Computed properties of BaPbHfSnO6 (I-4)

BaPbHfSnO6 was built from BaSrHf2O6 (I-42m; itself made from SrHfO3 by substitution) by replacing Sr by Pb, then replacing 50% of the Hf by Sn in an ordered pattern.

We optimised the atoms and lattice with plane-wave PBE in Quantum ESPRESSO, keeping the symmetry. We then ran the hybrid HSE06@PBE (GPAW) and optB86b-vdW (VASP) on the result. For comparison we relaxed it with the machine-learned potential SevenNet-0.

Computing times, on virtual CPUs of a shared server
Method | k-points | One run
PBE (Quantum ESPRESSO) | 6×6×6 | 97 s on 8 CPUs
optB86b-vdW (VASP) | 6×6×6 | not given
HSE06@PBE (GPAW) | 4×4×4 | not given
SevenNet-0 | n/a | under 1 s on 1 CPU
One run is the wall time to compute the 10-atom cell from scratch, at fixed geometry with those k-points, plus any analysis of its bands, orbitals and charges, which differs between methods.

A machine-learned potential finds that this structure, once disturbed, distorts and gains at least 6 meV per atom. Spin-orbit coupling is left out of the properties listed below, though the crystal holds Pb.

The crystal is tetragonal (I-4). Its primitive cell in POSCAR format:
BaPbHfSnO6
1.0
-2.9277 2.9277 4.1759
2.9277 -2.9277 4.1759
2.9277 2.9277 -4.1759
O Pb Ba Sn Hf
6 1 1 1 1
Direct
0.4734 0.4735 0.4339
0.9605 0.5266 0
0.5265 0.9605 0
0.0395 0.0395 0.5661
0.5002 0.0002 0.5
0.9998 0.4998 0.5
0.5 0.5 0
0 0 0
0.25 0.75 0.5
0.75 0.25 0.5

At 0 K, SevenNet-0 finds it unstable, with imaginary vibration at the zone centre (down to 58i cm⁻¹).

Property | Method and value
Band gap (eV) | PBE gives 3.33, HSE06@PBE gives 4.67, optB86b-vdW gives 3.35
Formation energy (eV/atom) | PBE gives −2.338, SevenNet-0 gives −2.432
Volume per atom (Å³) | PBE gives 14.32, SevenNet-0 gives 14.40
Harmonic-mean electron mass (m_e) | optB86b-vdW gives 0.420

In PBE the valence edge is mainly O p.